Relaxed structures: Y2O3

In Y2O3, every Y atom was replaced by Al, Sc or V. Each began in the structure of Y2O3, and the atoms and the lattice relaxed within its symmetry.

Sc2O3 (R-3c), held on the lattice of Y2O3, relaxed in PBEsol (VASP):
{"group": "R-3c", "cell": {"a": 5.753, "c": 14.941}, "sites": [["O", "18e", 0, 0.2883, 0.75], ["Sc", "12c", 0, 0, 0.1495]]}
